Relaxed structures: AlGaN2

Biaxial strain was applied to AlGaN2 in the (11-20) plane. Positive strain is tensile. The atoms and the rest of the lattice relaxed, so that the only stress is the imposed one.

AlGaN2 (P3m1), -1% biaxial strain in the (11-20) plane, relaxed in r2SCAN:
{"group": "Cm", "cell": {"a": 5.39, "b": 3.164, "c": 5.042, "beta": 90.0}, "sites": [["Al", "2a", 0.3329, 0, 0.999], ["Ga", "2a", 0.1672, 0.5, 0.5011], ["N", "2a", 0.1682, 0.5, 0.8877], ["N", "2a", 0.3316, 0, 0.3722]]}

AlGaN2 (P3m1), -2% biaxial strain in the (11-20) plane, relaxed in r2SCAN:
{"group": "Cm", "cell": {"a": 5.336, "b": 3.186, "c": 4.991, "beta": 90.0}, "sites": [["Al", "2a", 0.3325, 0, 0.9981], ["Ga", "2a", 0.1679, 0.5, 0.5002], ["N", "2a", 0.1701, 0.5, 0.8885], ["N", "2a", 0.3296, 0, 0.3731]]}

AlGaN2 (P3m1), -3% biaxial strain in the (11-20) plane, relaxed in r2SCAN:
{"group": "Cm", "cell": {"a": 5.281, "b": 3.212, "c": 4.94, "beta": 90.0}, "sites": [["Al", "2a", 0.3319, 0, 0.9971], ["Ga", "2a", 0.1685, 0.5, 0.4993], ["N", "2a", 0.1722, 0.5, 0.8896], ["N", "2a", 0.3274, 0, 0.3741]]}

AlGaN2 (P3m1), -3% biaxial strain in the (11-20) plane, other dimensions held, relaxed in r2SCAN:
{"group": "Cm", "cell": {"a": 5.281, "b": 3.143, "c": 4.94, "beta": 90.0}, "sites": [["Al", "2a", 0.3324, 0, 0.998], ["Ga", "2a", 0.1678, 0.5, 0.5005], ["N", "2a", 0.1699, 0.5, 0.8886], ["N", "2a", 0.3298, 0, 0.3729]]}
